Relaxed structures: Sc2TaNbN4

In Sc2TaNbN4, every Sc atom was replaced by Ga or La. Each began in the structure of Sc2TaNbN4, and the atoms and the lattice relaxed within its symmetry.

La2TaNbN4 (P-6m2), held on the lattice of Sc2TaNbN4, relaxed in PBE (VASP):
{"group": "P-6m2", "cell": {"a": 3.078, "c": 10.625}, "sites": [["La", "2g", 0, 0, 0.2504], ["N", "2h", "1/3", "2/3", 0.3932], ["N", "2i", "2/3", "1/3", 0.1072], ["Nb", "1f", "2/3", "1/3", 0.5], ["Ta", "1c", "1/3", "2/3", 0]]}
